Computed properties of Na2PH (I4mm)

This crystal was modelled from Na2AsH (I4mm) by replacing As by P.

Method
VASP relaxed the cell in r2SCAN, with PBE PAW potentials (H, Na_pv, P), a 520 eV cutoff, Gaussian smearing of 0.02 eV. That geometry also served for the hybrid HSE06 (VASP).

Computing times, on virtual CPUs of a shared Intel Xeon server
Method | k-points | One run
r2SCAN (VASP) | 8×8×8 | 72 s on 1 CPU
mTASK (VASP) | 8×8×8 | 63 s on 1 CPU
MS2 (VASP) | 8×8×8 | 74 s on 1 CPU
HSE06 (VASP) | 4×4×4 | 2.7 min on 1 CPU
RPA@r2SCAN (VASP) | n/a | 30 min on 8 CPUs
One run is the wall time to compute the 4-atom cell from scratch, at fixed geometry with those k-points, plus any analysis of its bands, orbitals and charges, which differs between methods. The RPA's time for a cell covers about twenty starts of its program, on the primitive cell and several k-meshes, which count as one run.

The formation energy's elemental references include orthorhombic P. A mobility here is the drift mobility that phonons alone allow, with no impurities, defects or alloy disorder; a Hall mobility can be 0.6 to 2 times that. It is from the Boltzmann equation at the r2SCAN geometry, with bands fitted to a separate HSE06 run and spin–orbit coupling added. The phonons and couplings are PBEsol's, as the program for them takes no meta-GGA. The phonons are adjusted to match the speeds of sound and zone-centre vibrations of r2SCAN (VASP), and PBEsol's permittivity is lowered by a rule tuned to measured ones. In tests with r2SCAN the mobility was 0.7 to 1.2 times the highest measured one for the purest crystals (Si, Ge, GaAs and InP). Across 33 crystals this ratio was typically 1.3, as it was with PBEsol, and between 0.8 and 5 in four cases out of five. A change of under about 10% can be numerical. For electrons, two kinds of valley lie so close in energy that HSE06's usual error could change the mobility greatly.

Properties
Property | Method and value
Band gap (eV) | r2SCAN gives 1.79, HSE06 gives 2.23
Formation energy (eV/atom) | r2SCAN gives −0.445
Volume per atom (Å³) | r2SCAN gives 20.02
Electron mobility at 300 K (mean over directions), in cm²/(V s) | r2SCAN gives 98

In r2SCAN the valence edge is mainly P p. mTASK in the program VASP disagrees on the band gap, giving 3.45 eV.

Stability
At 0 K, r2SCAN finds no imaginary vibration at the zone centre. The RPA's numerical error is about 5 meV per atom in a crystal with a clear gap and 15 in one without, or at times three times that, so it doesn't resolve smaller differences. In RPA@r2SCAN (VASP), at the r2SCAN geometry, this crystal's formation energy from the elements is −0.448 eV/atom.

Structure
The crystal is tetragonal (I4mm). Its primitive cell in fractional coordinates:
a, b, c = 4.774, 4.774, 4.774 Å; α, β, γ = 116.96°, 116.96°, 95.35°
H 0.5313 0.5313 0
Na 0.4981 0.9981 0.5
Na 0.9981 0.4981 0.5
P 0.7544 0.7544 0